Relaxed structures: Pb4SnS5

Films of Pb4SnS5 with (100) faces were cut to different thicknesses. Each has the bulk's composition, and bare surfaces. Indices refer to the conventional cell of the ordered crystal (I4/m). On the cubic axes of the simpler crystal in which Sn and Pb aren't told apart, (100) is of the type {310}. The in-plane lattice was held at the bulk's, and all atoms relaxed.

Pb4SnS5 (I4/m), relaxed in PBEsol:
{"group": "I4/m", "cell": {"a": 9.288, "c": 5.869}, "sites": [["Pb", "8h", 0.0988, 0.2999, 0.5], ["S", "2b", 0, 0, 0.5], ["S", "8h", 0.0991, 0.2945, 0], ["Sn", "2a", 0, 0, 0]]}

Pb4SnS5 (I4/m), relaxed in r2SCAN:
{"group": "I4/m", "cell": {"a": 9.4, "c": 5.941}, "sites": [["Pb", "8h", 0.0995, 0.2995, 0.5], ["S", "2b", 0, 0, 0.5], ["S", "8h", 0.0993, 0.2946, 0], ["Sn", "2a", 0, 0, 0]]}

Pb4SnS5 (I4/m), relaxed in r2SCAN+rVV10:
{"group": "I4/m", "cell": {"a": 9.349, "c": 5.909}, "sites": [["Pb", "8h", 0.0991, 0.2997, 0.5], ["S", "2b", 0, 0, 0.5], ["S", "8h", 0.0993, 0.2945, 0], ["Sn", "2a", 0, 0, 0]]}

The (100) surface of Pb4SnS5 (I4/m), 4.6 Å film, relaxed in HSE06:
10
Lattice="9.3929 0 0 0 5.9367 0 0 0 16.8177" pbc="T T F"
Pb 0.614 2.968 6.554
S 0.921 0 6.659
Pb 7.49 0 7.712
S 7.514 2.968 7.873
S 4.696 0 8.409
Sn 4.696 2.968 8.409
S 1.879 2.968 8.945
Pb 1.903 0 9.106
S 8.472 0 10.159
Pb 8.779 2.968 10.263

The (100) surface of Pb4SnS5 (I4/m), 4.6 Å film, relaxed in PBEsol:
10
Lattice="9.2882 0 0 0 5.8692 0 0 0 16.8177" pbc="T T F"
Pb 0.632 2.935 6.581
S 0.926 0 6.663
Pb 7.409 0 7.689
S 7.41 2.935 7.837
S 4.644 0 8.409
Sn 4.644 2.935 8.409
S 1.878 2.935 8.981
Pb 1.879 0 9.129
S 8.362 0 10.155
Pb 8.656 2.935 10.236

The (100) surface of Pb4SnS5 (I4/m), 4.6 Å film, relaxed in r2SCAN:
10
Lattice="9.4005 0 0 0 5.9419 0 0 0 16.8177" pbc="T T F"
Pb 0.639 2.971 6.563
S 0.952 0 6.69
Pb 7.493 0 7.664
S 7.519 2.971 7.85
S 4.7 0 8.409
Sn 4.7 2.971 8.409
S 1.881 2.971 8.968
Pb 1.908 0 9.153
S 8.448 0 10.127
Pb 8.762 2.971 10.255

The (100) surface of Pb4SnS5 (I4/m), 4.6 Å film, relaxed in r2SCAN+rVV10:
10
Lattice="9.3487 0 0 0 5.9092 0 0 0 16.8177" pbc="T T F"
Pb 0.66 2.955 6.574
S 0.973 0 6.718
Pb 7.451 0 7.629
S 7.478 2.955 7.827
S 4.674 0 8.409
Sn 4.674 2.955 8.409
S 1.87 2.955 8.991
Pb 1.898 0 9.189
S 8.376 0 10.099
Pb 8.689 2.955 10.243

The (100) surface of Pb4SnS5 (I4/m), 9.3 Å film, relaxed in HSE06:
20
Lattice="9.3929 0 0 0 5.9367 0 0 0 21.462" pbc="T T F"
Pb 0.999 2.968 6.505
S 0.938 0 6.692
S 7.902 2.968 7.355
Pb 7.775 0 7.488
S 4.712 0 8.507
Sn 4.755 2.968 8.511
S 2.154 2.968 9.043
Pb 2.068 0 9.164
Pb 8.51 2.968 10.275
S 8.377 0 10.438
S 5.712 2.968 11.024
Pb 5.579 0 11.187
Pb 2.629 2.968 12.299
S 2.542 0 12.419
Sn 9.335 0 12.951
S 9.378 2.968 12.955
Pb 6.314 2.968 13.974
S 6.187 0 14.107
S 3.759 2.968 14.77
Pb 3.697 0 14.957

The (100) surface of Pb4SnS5 (I4/m), 9.3 Å film, relaxed in PBEsol:
20
Lattice="9.2882 0 0 0 5.8692 0 0 0 21.462" pbc="T T F"
Pb 0.847 2.935 6.613
S 0.869 0 6.747
S 7.582 2.935 7.459
Pb 7.58 0 7.603
S 4.668 0 8.491
Sn 4.753 2.935 8.498
S 2.028 2.935 9.096
Pb 2 0 9.211
Pb 8.47 2.935 10.278
S 8.305 0 10.442
S 5.627 2.935 11.02
Pb 5.462 0 11.184
Pb 2.644 2.935 12.251
S 2.616 0 12.366
Sn 9.179 0 12.964
S 9.264 2.935 12.971
Pb 6.352 2.935 13.859
S 6.351 0 14.003
S 3.775 2.935 14.715
Pb 3.797 0 14.849

The (100) surface of Pb4SnS5 (I4/m), 9.3 Å film, relaxed in r2SCAN:
20
Lattice="9.4005 0 0 0 5.9419 0 0 0 21.462" pbc="T T F"
Pb 1.02 2.971 6.5
S 0.943 0 6.701
S 7.922 2.971 7.358
Pb 7.776 0 7.494
S 4.713 0 8.498
Sn 4.759 2.971 8.496
S 2.161 2.971 9.047
Pb 2.067 0 9.178
Pb 8.524 2.971 10.271
S 8.382 0 10.451
S 5.719 2.971 11.011
Pb 5.577 0 11.191
Pb 2.633 2.971 12.284
S 2.539 0 12.415
Sn 9.342 0 12.966
S 9.388 2.971 12.964
Pb 6.325 2.971 13.968
S 6.178 0 14.104
S 3.757 2.971 14.761
Pb 3.68 0 14.962

The (100) surface of Pb4SnS5 (I4/m), 9.3 Å film, relaxed in r2SCAN+rVV10:
20
Lattice="9.3487 0 0 0 5.9092 0 0 0 21.462" pbc="T T F"
Pb 0.99 2.955 6.532
S 0.923 0 6.732
S 7.831 2.955 7.393
Pb 7.699 0 7.534
S 4.682 0 8.494
Sn 4.736 2.955 8.484
S 2.126 2.955 9.069
Pb 2.037 0 9.206
Pb 8.497 2.955 10.272
S 8.34 0 10.465
S 5.683 2.955 10.997
Pb 5.526 0 11.19
Pb 2.638 2.955 12.256
S 2.548 0 12.393
Sn 9.287 0 12.978
S 9.341 2.955 12.968
Pb 6.324 2.955 13.928
S 6.192 0 14.069
S 3.751 2.955 14.73
Pb 3.684 0 14.93

The (100) surface of Pb4SnS5 (I4/m), 13.9 Å film, relaxed in HSE06:
30
Lattice="9.3929 0 0 0 5.9367 0 0 0 26.1064" pbc="T T F"
S 0.876 0 6.61
Pb 0.95 2.968 6.609
Pb 7.691 0 7.431
S 7.827 2.968 7.414
Sn 4.673 2.968 8.419
S 4.654 0 8.453
Pb 1.964 0 9.179
S 2.056 2.968 9.256
S 8.341 0 10.183
Pb 8.39 2.968 10.154
S 5.559 2.968 10.869
Pb 5.535 0 11.069
S 2.681 0 12.148
Pb 2.699 2.968 12.099
Sn 0 0 13.053
S 0 2.968 13.053
S 6.712 0 13.958
Pb 6.694 2.968 14.007
Pb 3.857 0 15.037
S 3.833 2.968 15.238
S 1.052 0 15.923
Pb 1.003 2.968 15.952
Pb 7.429 0 16.928
S 7.337 2.968 16.85
S 4.739 0 17.653
Sn 4.72 2.968 17.688
Pb 1.702 0 18.675
S 1.566 2.968 18.692
S 8.517 0 19.496
Pb 8.443 2.968 19.497

The (100) surface of Pb4SnS5 (I4/m), 13.9 Å film, relaxed in PBEsol:
30
Lattice="9.2882 0 0 0 5.8692 0 0 0 26.1064" pbc="T T F"
S 0.865 0 6.682
Pb 0.869 2.935 6.718
Pb 7.559 0 7.541
S 7.585 2.935 7.52
S 4.664 0 8.49
Sn 4.736 2.935 8.473
Pb 1.953 0 9.226
S 1.977 2.935 9.3
Pb 8.378 2.935 10.236
S 8.301 0 10.264
S 5.513 2.935 10.982
Pb 5.497 0 11.138
Pb 2.72 2.935 12.132
S 2.67 0 12.161
Sn 0 0 13.053
S 0 2.935 13.053
S 6.619 0 13.945
Pb 6.568 2.935 13.975
Pb 3.791 0 14.969
S 3.775 2.935 15.125
S 0.987 0 15.842
Pb 0.91 2.935 15.871
S 7.311 2.935 16.806
Pb 7.336 0 16.88
S 4.625 0 17.616
Sn 4.552 2.935 17.634
Pb 1.729 0 18.566
S 1.703 2.935 18.587
S 8.423 0 19.424
Pb 8.419 2.935 19.388

The (100) surface of Pb4SnS5 (I4/m), 13.9 Å film, relaxed in r2SCAN:
30
Lattice="9.4005 0 0 0 5.9419 0 0 0 26.1064" pbc="T T F"
S 0.886 0 6.616
Pb 0.972 2.971 6.61
Pb 7.691 0 7.424
S 7.846 2.971 7.412
S 4.658 0 8.446
Sn 4.672 2.971 8.404
Pb 1.963 0 9.186
S 2.064 2.971 9.266
S 8.347 0 10.186
Pb 8.408 2.971 10.156
S 5.567 2.971 10.859
Pb 5.541 0 11.072
Pb 2.714 2.971 12.119
S 2.684 0 12.159
Sn 0 0 13.053
S 0 2.971 13.053
S 6.717 0 13.948
Pb 6.686 2.971 13.988
Pb 3.859 0 15.034
S 3.834 2.971 15.247
S 1.054 0 15.92
Pb 0.993 2.971 15.95
S 7.336 2.971 16.84
Pb 7.437 0 16.921
S 4.742 0 17.661
Sn 4.729 2.971 17.702
Pb 1.709 0 18.682
S 1.555 2.971 18.695
S 8.514 0 19.491
Pb 8.428 2.971 19.496

The (100) surface of Pb4SnS5 (I4/m), 13.9 Å film, relaxed in r2SCAN+rVV10:
30
Lattice="9.3487 0 0 0 5.9092 0 0 0 26.1064" pbc="T T F"
S 0.892 0 6.658
Pb 0.977 2.955 6.656
S 7.786 2.955 7.445
Pb 7.638 0 7.46
Sn 4.661 2.955 8.418
S 4.643 0 8.46
Pb 1.951 0 9.223
S 2.049 2.955 9.307
S 8.316 0 10.217
Pb 8.387 2.955 10.184
S 5.54 2.955 10.883
Pb 5.516 0 11.092
Pb 2.725 2.955 12.15
S 2.679 0 12.173
Sn 0 0 13.053
S 0 2.955 13.053
S 6.669 0 13.933
Pb 6.624 2.955 13.956
Pb 3.833 0 15.014
S 3.809 2.955 15.223
S 1.033 0 15.89
Pb 0.962 2.955 15.922
S 7.3 2.955 16.799
Pb 7.398 0 16.883
S 4.706 0 17.647
Sn 4.688 2.955 17.689
Pb 1.71 0 18.646
S 1.563 2.955 18.661
S 8.457 0 19.448
Pb 8.372 2.955 19.451

The (100) surface of Pb4SnS5 (I4/m), 18.6 Å film, relaxed in HSE06:
40
Lattice="9.3929 0 0 0 5.9367 0 0 0 30.7507" pbc="T T F"
S 1.076 0 6.518
Pb 1.166 2.968 6.469
Pb 7.832 0 7.151
S 8.032 2.968 7.227
Sn 4.738 2.968 8.212
S 4.739 0 8.35
Pb 2.05 0 9.064
S 2.198 2.968 9.085
S 8.355 0 9.862
Pb 8.486 2.968 9.961
S 5.701 2.968 10.584
Pb 5.749 0 10.823
Pb 2.823 2.968 12.149
S 2.702 0 12.246
S 0.215 2.968 12.936
Sn 0.21 0 13.021
Pb 6.611 2.968 14.026
S 6.536 0 14.208
Pb 3.839 0 14.955
S 3.913 2.968 15.013
S 0.784 0 15.737
Pb 0.857 2.968 15.796
S 7.553 2.968 16.543
Pb 7.478 0 16.725
Sn 4.487 2.968 17.729
S 4.481 0 17.815
S 1.994 2.968 18.505
Pb 1.873 0 18.602
Pb 8.34 2.968 19.927
S 8.389 0 20.167
Pb 5.603 0 20.789
S 5.735 2.968 20.889
S 2.498 0 21.666
Pb 2.647 2.968 21.687
S 9.351 2.968 22.4
Sn 9.351 0 22.539
S 6.057 0 23.523
Pb 6.257 2.968 23.6
S 3.62 2.968 24.233
Pb 3.53 0 24.282

The (100) surface of Pb4SnS5 (I4/m), 18.6 Å film, relaxed in PBEsol:
40
Lattice="9.2882 0 0 0 5.8692 0 0 0 30.7507" pbc="T T F"
S 0.923 0 6.669
Pb 0.931 2.935 6.654
Pb 7.608 0 7.482
S 7.662 2.935 7.469
Sn 4.712 2.935 8.42
S 4.682 0 8.504
Pb 1.963 0 9.197
S 2.017 2.935 9.21
S 8.302 0 10.22
Pb 8.403 2.935 10.192
S 5.549 2.935 10.875
Pb 5.564 0 11.074
S 2.672 0 12.229
Pb 2.774 2.935 12.188
Sn 0.078 0 13.029
S 0.079 2.935 13.02
Pb 6.537 2.935 14.014
S 6.541 0 14.119
Pb 3.756 0 14.911
S 3.773 2.935 14.942
S 0.871 0 15.809
Pb 0.888 2.935 15.84
S 7.391 2.935 16.632
Pb 7.396 0 16.736
S 4.565 0 17.731
Sn 4.566 2.935 17.722
S 1.972 2.935 18.521
Pb 1.87 0 18.563
Pb 8.369 2.935 19.677
S 8.383 0 19.876
S 5.63 2.935 20.531
Pb 5.53 0 20.559
S 2.627 0 21.541
Pb 2.681 2.935 21.553
S 9.25 2.935 22.246
Sn 9.22 0 22.331
S 6.271 0 23.282
Pb 6.325 2.935 23.269
Pb 3.713 0 24.097
S 3.722 2.935 24.082

The (100) surface of Pb4SnS5 (I4/m), 18.6 Å film, relaxed in r2SCAN:
40
Lattice="9.4005 0 0 0 5.9419 0 0 0 30.7507" pbc="T T F"
S 1.076 0 6.528
Pb 1.176 2.971 6.473
Pb 7.826 0 7.15
S 8.044 2.971 7.232
Sn 4.734 2.971 8.216
S 4.739 0 8.369
Pb 2.042 0 9.085
S 2.2 2.971 9.106
S 8.357 0 9.868
Pb 8.5 2.971 9.976
S 5.702 2.971 10.595
Pb 5.75 0 10.857
Pb 2.84 2.971 12.146
S 2.706 0 12.244
S 0.211 2.971 12.933
Sn 0.201 0 13.018
Pb 6.62 2.971 14.005
S 6.543 0 14.211
Pb 3.838 0 14.957
S 3.918 2.971 15.021
S 0.782 0 15.73
Pb 0.863 2.971 15.793
S 7.558 2.971 16.54
Pb 7.48 0 16.746
Sn 4.499 2.971 17.733
S 4.49 0 17.818
S 1.994 2.971 18.506
Pb 1.86 0 18.605
Pb 8.351 2.971 19.894
S 8.399 0 20.156
Pb 5.601 0 20.775
S 5.743 2.971 20.883
S 2.501 0 21.645
Pb 2.658 2.971 21.666
S 9.362 2.971 22.381
Sn 9.367 0 22.535
S 6.057 0 23.519
Pb 6.275 2.971 23.6
S 3.625 2.971 24.223
Pb 3.524 0 24.278

The (100) surface of Pb4SnS5 (I4/m), 18.6 Å film, relaxed in r2SCAN+rVV10:
40
Lattice="9.3487 0 0 0 5.9092 0 0 0 30.7507" pbc="T T F"
S 1.042 0 6.603
Pb 1.134 2.955 6.552
Pb 7.748 0 7.266
S 7.946 2.955 7.323
Sn 4.711 2.955 8.292
S 4.717 0 8.447
Pb 2.013 0 9.157
S 2.155 2.955 9.177
S 8.325 0 9.992
Pb 8.461 2.955 10.063
S 5.646 2.955 10.69
Pb 5.689 0 10.958
S 2.691 0 12.249
Pb 2.833 2.955 12.173
Sn 0.162 0 13.023
S 0.176 2.955 12.963
Pb 6.589 2.955 13.994
S 6.531 0 14.195
Pb 3.807 0 14.949
S 3.875 2.955 15.009
S 0.799 0 15.742
Pb 0.867 2.955 15.801
S 7.492 2.955 16.555
Pb 7.434 0 16.756
Sn 4.513 2.955 17.727
S 4.498 0 17.788
S 1.984 2.955 18.502
Pb 1.841 0 18.578
Pb 8.334 2.955 19.793
S 8.377 0 20.06
Pb 5.562 0 20.688
S 5.698 2.955 20.758
S 2.52 0 21.574
Pb 2.661 2.955 21.594
S 9.306 2.955 22.304
Sn 9.312 0 22.459
S 6.077 0 23.428
Pb 6.275 2.955 23.485
S 3.632 2.955 24.148
Pb 3.54 0 24.198
